CdIn2GeBi4 (I-42m)

This crystal was derived from CdIn2GeAs4 (I-42m) by replacing As by Bi.

We optimised the atoms and lattice with plane-wave r2SCAN in VASP, keeping the symmetry. For comparison we relaxed it with PBEsol (GPAW) and the machine-learned potential MACE-MPA-0.

Computing times, on virtual CPUs of a shared Intel Xeon server
Method | k-points | One run
r2SCAN (VASP) | 8×8×8 | not given
r2SCAN (GPAW) | 8×8×8 | 8.3 min on 8 CPUs
PBEsol (GPAW) | 8×8×8 | 3 min on 8 CPUs
SCAN (VASP) | 8×8×8 | not given
TM (VASP) | 8×8×8 | not given
MACE-MPA-0 | n/a | under 1 s on 1 CPU
One run is the wall time to compute the 8-atom cell from scratch, at fixed geometry with those k-points, plus any analysis of its bands, orbitals and charges, which differs between methods.

The density of states is a broadened average over interpolated bands, and can be 20% or more from the value at the Fermi level itself.

{"space_group": "I-42m (No. 121)", "abc_angstrom": [6.692, 6.692, 13.107], "angles": [90, 90, 90], "sites": [["Ge", "2b", 0, 0, 0.5], ["Bi", "8i", 0.2596, 0.2596, 0.1198], ["Cd", "2a", 0, 0, 0], ["In", "4d", 0, 0.5, 0.25]]}

Property | Method and value
Formation energy (eV/atom) | r2SCAN gives 0.031, PBEsol gives 0.114, MACE-MPA-0 gives 0.096
Volume per atom (Å³) | r2SCAN gives 36.69, PBEsol gives 35.79, MACE-MPA-0 gives 37.58
Bulk modulus (GPa) | MACE-MPA-0 gives 32
Density of states at E_F (states/eV per atom) | r2SCAN gives 0.07, PBEsol gives 0.11

It has no band gap in r2SCAN, and the states at the Fermi level are mainly Bi p.

At 0 K, MACE-MPA-0 finds no imaginary vibration in a supercell of 64 atoms. In r2SCAN it is unstable against its elements.